Relaxed structures: PdIr3GeSi

Hydrostatic pressure was applied to PdIr3GeSi. The atoms and the lattice relaxed at each pressure.

PdIr3GeSi (Pmma), unstable to distortion according to a learned potential, relaxed in r2SCAN (VASP):
{"group": "Pmma", "cell": {"a": 5.474, "b": 3.85, "c": 8.155}, "sites": [["Ge", "2f", 0.25, 0.5, 0.3752], ["Ir", "2b", 0, 0.5, 0], ["Ir", "2c", 0, 0, 0.5], ["Ir", "2e", 0.25, 0, 0.1878], ["Pd", "2f", 0.25, 0.5, 0.7037], ["Si", "2e", 0.25, 0, 0.8869]]}

PdIr3GeSi (Pmma), at 3 GPa, relaxed in PBE (VASP):
{"group": "Pmma", "cell": {"a": 5.476, "b": 3.888, "c": 8.113}, "sites": [["Ge", "2f", 0.25, 0.5, 0.3727], ["Ir", "2b", 0, 0.5, 0], ["Ir", "2c", 0, 0, 0.5], ["Ir", "2e", 0.25, 0, 0.1855], ["Pd", "2f", 0.25, 0.5, 0.7012], ["Si", "2e", 0.25, 0, 0.8832]]}

PdIr3GeSi (Pmma), at 6 GPa, relaxed in PBE (VASP):
{"group": "Pmma", "cell": {"a": 5.452, "b": 3.883, "c": 8.06}, "sites": [["Ge", "2f", 0.25, 0.5, 0.3721], ["Ir", "2b", 0, 0.5, 0], ["Ir", "2c", 0, 0, 0.5], ["Ir", "2e", 0.25, 0, 0.1851], ["Pd", "2f", 0.25, 0.5, 0.7003], ["Si", "2e", 0.25, 0, 0.8816]]}

PdIr3GeSi (Pmma), at 9 GPa, relaxed in PBE (VASP):
{"group": "Pmma", "cell": {"a": 5.43, "b": 3.878, "c": 8.01}, "sites": [["Ge", "2f", 0.25, 0.5, 0.3715], ["Ir", "2b", 0, 0.5, 0], ["Ir", "2c", 0, 0, 0.5], ["Ir", "2e", 0.25, 0, 0.1847], ["Pd", "2f", 0.25, 0.5, 0.6994], ["Si", "2e", 0.25, 0, 0.8802]]}

PdIr3GeSi (Pmma), at 12 GPa, relaxed in PBE (VASP):
{"group": "Pmma", "cell": {"a": 5.408, "b": 3.873, "c": 7.962}, "sites": [["Ge", "2f", 0.25, 0.5, 0.3709], ["Ir", "2b", 0, 0.5, 0], ["Ir", "2c", 0, 0, 0.5], ["Ir", "2e", 0.25, 0, 0.1843], ["Pd", "2f", 0.25, 0.5, 0.6986], ["Si", "2e", 0.25, 0, 0.8788]]}

PdIr3GeSi (Pmma), at 12 GPa, relaxed in r2SCAN (VASP):
{"group": "Pmma", "cell": {"a": 5.386, "b": 3.832, "c": 7.963}, "sites": [["Ge", "2f", 0.25, 0.5, 0.373], ["Ir", "2b", 0, 0.5, 0], ["Ir", "2c", 0, 0, 0.5], ["Ir", "2e", 0.25, 0, 0.1862], ["Pd", "2f", 0.25, 0.5, 0.7001], ["Si", "2e", 0.25, 0, 0.8813]]}
